Monoclinic Ca2GeS4 from first principles

This crystal was derived from Sr2GeS4 (P21/m) by replacing Sr by Ca.

How was it computed?
HSE06: hybrid DFT (VASP), gave the structure
r2SCAN: meta-GGA DFT (VASP), relaxed for itself
MACE-MPA-0: machine-learned potential, relaxed for itself

Computing times, on virtual CPUs of a shared Intel Xeon server
Method | k-points | One run
HSE06 (VASP) | 2×2×2 | not given
r2SCAN (VASP) | 4×4×4 | not given
GLLB-SC (GPAW) | 4×4×4 | 12 min on 2 CPUs
TASK (GPAW) | 4×4×4 | 8.8 min on 6 CPUs
B3LYP (VASP) | 3×2×2 | not given
MACE-MPA-0 | n/a | under 1 s on 1 CPU
One run is the wall time to compute the 14-atom cell from scratch, at fixed geometry with those k-points, plus any analysis of its bands, orbitals and charges, which differs between methods. Semilocal runs correct the energies, forces and stresses of HSE06 (VASP) for a coarse k-mesh, and a single run's time leaves them out.

A machine-learned potential finds that this structure, once disturbed, distorts and gains at least 13 meV per atom. The formation energy's elemental references include the S8 molecule. The HSE06 k-mesh is coarse, which can put its gap about 0.1 eV off.

Where are the atoms?
The crystal is monoclinic (P21/m). Its primitive cell in fractional coordinates:
a, b, c = 6.563, 6.686, 7.739 Å; α, β, γ = 90°, 107.39°, 90°
S 0.564 0.75 0.3793
S 0.436 0.25 0.6207
S 0.5705 0.75 0.9064
S 0.4295 0.25 0.0936
S 0.0132 0.5 0.7472
S 0.9868 0.5 0.2528
S 0.9868 0 0.2528
S 0.0132 0 0.7472
Ge 0.7557 0.75 0.1918
Ge 0.2443 0.25 0.8082
Ca 0.2211 0.75 0.0549
Ca 0.7789 0.25 0.9451
Ca 0.2437 0.75 0.5602
Ca 0.7563 0.25 0.4398

What is known of its stability?
At 0 K, MACE-MPA-0 finds it unstable, with imaginary vibration at the zone centre (down to 79i cm⁻¹).

What does the calculation predict?
Property | Method and value
Band gap (eV) | HSE06 gives 3.31, r2SCAN gives 2.61
Formation energy (eV/atom) | HSE06 gives −1.433, r2SCAN gives −1.543, MACE-MPA-0 gives −1.330
Volume per atom (Å³) | HSE06 gives 23.14, r2SCAN gives 23.03, MACE-MPA-0 gives 23.47
Harmonic-mean electron mass (m_e) | r2SCAN gives 0.727

In HSE06 the gap is indirect; the valence edge is mainly S p. GLLB-SC in the program GPAW disagrees on the harmonic-mean electron mass, giving 1.104 m_e.